Relaxed structures: In3Ga5N8

In In3Ga5N8, every Ga atom was replaced by Al or Sc. Each began in the structure of In3Ga5N8, and the atoms and the lattice relaxed within its symmetry.

In3Al5N8 (P3m1), relaxed in r2SCAN (VASP):
{"group": "P3m1", "cell": {"a": 3.258, "c": 21.36}, "sites": [["Al", "1b", "1/3", "2/3", 0.0145], ["Al", "1b", "1/3", "2/3", 0.2434], ["Al", "1b", "1/3", "2/3", 0.757], ["Al", "1c", "2/3", "1/3", 0.129], ["Al", "1c", "2/3", "1/3", 0.3576], ["In", "1b", "1/3", "2/3", 0.4864], ["In", "1c", "2/3", "1/3", 0.6287], ["In", "1c", "2/3", "1/3", 0.886], ["N", "1b", "1/3", "2/3", 0.1026], ["N", "1b", "1/3", "2/3", 0.3314], ["N", "1b", "1/3", "2/3", 0.5868], ["N", "1b", "1/3", "2/3", 0.8444], ["N", "1c", "2/3", "1/3", 0.217], ["N", "1c", "2/3", "1/3", 0.4449], ["N", "1c", "2/3", "1/3", 0.7315], ["N", "1c", "2/3", "1/3", 0.9887]]}

In3Sc5N8 (P3m1), relaxed in PBEsol (VASP):
{"group": "P3m1", "cell": {"a": 3.716, "c": 18.397}, "sites": [["In", "1b", "1/3", "2/3", 0.4788], ["In", "1c", "2/3", "1/3", 0.6103], ["In", "1c", "2/3", "1/3", 0.8641], ["N", "1b", "1/3", "2/3", 0.1102], ["N", "1b", "1/3", "2/3", 0.3498], ["N", "1b", "1/3", "2/3", 0.6109], ["N", "1b", "1/3", "2/3", 0.8632], ["N", "1c", "2/3", "1/3", 0.2321], ["N", "1c", "2/3", "1/3", 0.4789], ["N", "1c", "2/3", "1/3", 0.7373], ["N", "1c", "2/3", "1/3", 0.9926], ["Sc", "1b", "1/3", "2/3", 0.2315], ["Sc", "1b", "1/3", "2/3", 0.7374], ["Sc", "1b", "1/3", "2/3", 0.989], ["Sc", "1c", "2/3", "1/3", 0.1108], ["Sc", "1c", "2/3", "1/3", 0.3531]]}

In3Sc5N8 (P3m1), held on the lattice of In3Ga5N8, relaxed in r2SCAN (VASP):
{"group": "P3m1", "cell": {"a": 3.318, "c": 21.769}, "sites": [["In", "1b", "1/3", "2/3", 0.4962], ["In", "1c", "2/3", "1/3", 0.627], ["In", "1c", "2/3", "1/3", 0.8801], ["N", "1b", "1/3", "2/3", 0.0967], ["N", "1b", "1/3", "2/3", 0.3389], ["N", "1b", "1/3", "2/3", 0.5923], ["N", "1b", "1/3", "2/3", 0.8451], ["N", "1c", "2/3", "1/3", 0.2178], ["N", "1c", "2/3", "1/3", 0.4615], ["N", "1c", "2/3", "1/3", 0.7232], ["N", "1c", "2/3", "1/3", 0.9763], ["Sc", "1b", "1/3", "2/3", 0.0038], ["Sc", "1b", "1/3", "2/3", 0.2461], ["Sc", "1b", "1/3", "2/3", 0.7518], ["Sc", "1c", "2/3", "1/3", 0.125], ["Sc", "1c", "2/3", "1/3", 0.3682]]}

In3Sc5N8 (P3m1), held on the lattice of In3Ga5N8, relaxed in PBEsol (VASP):
{"group": "P3m1", "cell": {"a": 3.308, "c": 21.728}, "sites": [["In", "1b", "1/3", "2/3", 0.4959], ["In", "1c", "2/3", "1/3", 0.6272], ["In", "1c", "2/3", "1/3", 0.8808], ["N", "1b", "1/3", "2/3", 0.0971], ["N", "1b", "1/3", "2/3", 0.3383], ["N", "1b", "1/3", "2/3", 0.592], ["N", "1b", "1/3", "2/3", 0.8452], ["N", "1c", "2/3", "1/3", 0.2177], ["N", "1c", "2/3", "1/3", 0.4606], ["N", "1c", "2/3", "1/3", 0.7235], ["N", "1c", "2/3", "1/3", 0.9771], ["Sc", "1b", "1/3", "2/3", 0.0043], ["Sc", "1b", "1/3", "2/3", 0.2457], ["Sc", "1b", "1/3", "2/3", 0.7521], ["Sc", "1c", "2/3", "1/3", 0.1251], ["Sc", "1c", "2/3", "1/3", 0.3674]]}
